Computed properties of Ca4SbAs (P4/mmm)

This crystal was modelled from Sr4SbAs (P4/mmm) by replacing Sr by Ca.

Method
We optimised the atoms and lattice with plane-wave r2SCAN in our DFT code, keeping the symmetry. For comparison we relaxed it with the hybrid HSE06 (our DFT code).

Computing times, on virtual CPUs of a shared AMD EPYC server
Method | k-points | One run
r2SCAN (our DFT code) | 7×7×5 | 36 s on 1 CPU
r2SCAN+SOC (our DFT code) | 7×7×5 | 88 s on 1 CPU
OFR2 (VASP) | 7×7×5 | not given
HSE06 (our DFT code) | 6×6×4 | 71 s on 4 CPUs
HSE12 (our DFT code) | 6×6×4 | 69 s on 4 CPUs
One run is the wall time to compute the 6-atom cell from scratch, at fixed geometry with those k-points, plus any analysis of its bands, orbitals and charges, which differs between methods.

The plasma energy is the unscreened one, from the bands' slopes on the Fermi surface, which was sampled on a fine grid of its own, and not on the k-mesh. It is not the plasmon's energy, which is shifted by transitions between bands. Among metals that have been measured, Drude fits to optical data mostly come within 10% of such values for simple and noble metals. They are up to about 40% lower for transition metals and their compounds, and lower still for strongly correlated ones. The mean over directions is a root mean square. The resistivity is only the part that phonons cause in a perfect, ordered crystal, by the Boltzmann equation with harmonic phonons and no thermal expansion. In tests, half of 74 compounds measured 1.1 to 2 times r2SCAN's value, or 1.2 to 2.1 times PBEsol's, in part from their defects. A quarter measured more, carbides often several times as much, and a few about a third less than was computed. The mean over directions is the inverse of the mean conductivity, and is near a polycrystal's value. HSE06 tends to make a metal's bands too wide and its moments too large, so a GGA is often nearer to measurement.

Structure
The crystal is tetragonal (P4/mmm). Its primitive cell in POSCAR format:
Ca4SbAs
1.0
5.0586 0 0
0 5.0586 0
0 0 7.2167
As Ca Sb
1 4 1
Direct
0.5 0.5 0.5
0 0.5 0.2644
0 0.5 0.7356
0.5 0 0.2644
0.5 0 0.7356
0 0 0

Stability
At 0 K, r2SCAN finds no imaginary vibration in a supercell of 48 atoms.

Properties
Property | r2SCAN | HSE06
Formation energy (eV/atom) | −1.024 | −0.929
Volume per atom (Å³) | 30.78 | 30.99
Resistivity from phonons at 300 K (mean over directions), in μΩ cm | 30.9 | n/a
Drude plasma energy (mean over directions), in eV | 3.08 | n/a

It has no band gap in r2SCAN, and the states at the Fermi level are mainly Ca d. It has none in HSE06 or HSE12 either. PBEsol in our DFT code disagrees on the resistivity from phonons at 300 K (mean over directions), giving 21.7 μΩ cm.